Crystal record: BaAgSiGe2 (I4mm)

This crystal was modelled from BaPdSiGe2 (I4mm) by replacing Pd by Ag.

Our DFT code relaxed the cell in r2SCAN, with our DFT code's soft PAW datasets, plane waves to 500 eV, Gaussian smearing of 0.1 eV. A copy was also relaxed with PBEsol (our DFT code).

Computing times, on virtual CPUs of a shared AMD EPYC server
Method | k-points | One run
r2SCAN (our DFT code) | 9×9×9 | 71 s on 1 CPU
PBEsol (our DFT code) | 9×9×9 | 39 s on 1 CPU
TASK (VASP) | 9×9×9 | not given
LAK (VASP) | 9×9×9 | not given
HSE06 (our DFT code) | 7×7×7 | 74 s on 4 CPUs
One run is the wall time to compute the 5-atom cell from scratch, at fixed geometry with those k-points, plus any analysis of its bands, orbitals and charges, which differs between methods.

The plasma energy is the unscreened one, from the bands' slopes on the Fermi surface, which was sampled on a fine grid of its own, and not on the k-mesh. It is not the plasmon's energy, which is shifted by transitions between bands. Among metals that have been measured, Drude fits to optical data mostly come within 10% of such values for simple and noble metals. They are up to about 40% lower for transition metals and their compounds, and lower still for strongly correlated ones. The mean over directions is a root mean square, and can be far from the value in any one direction: here the values in the basal plane and along c differ by a factor of up to 2.7. The resistivity is only the part that phonons cause in a perfect, ordered crystal, by the Boltzmann equation with harmonic phonons and no thermal expansion. In tests, half of 74 compounds measured 1.1 to 2 times r2SCAN's value, or 1.2 to 2.1 times PBEsol's, in part from their defects. A quarter measured more, carbides often several times as much, and a few about a third less than was computed. The mean over directions is the inverse of the mean conductivity, and is near a polycrystal's value.

The crystal is tetragonal, I4mm (No. 107), with a = 4.607 Å, c = 10.474 Å. Its sites are Si 2a (0, 0, 0.3826); Ge 4b (0, 1/2, 0.2605); Ag 2a (0, 0, 0.6307); Ba 2a (0, 0, 0.0054).

At 0 K, r2SCAN finds no imaginary vibration in a supercell of 135 atoms.

Property | Method and value
Formation energy (eV/atom) | r2SCAN gives −0.302, PBEsol gives −0.375
Volume per atom (Å³) | r2SCAN gives 22.23, PBEsol gives 21.46
Resistivity from phonons at 300 K (mean over directions), in μΩ cm | r2SCAN gives 20.1, PBEsol gives 16.4
Drude plasma energy (mean over directions), in eV | r2SCAN gives 4.97, PBEsol gives 4.98

It has no band gap in r2SCAN. It has none in HSE06 either.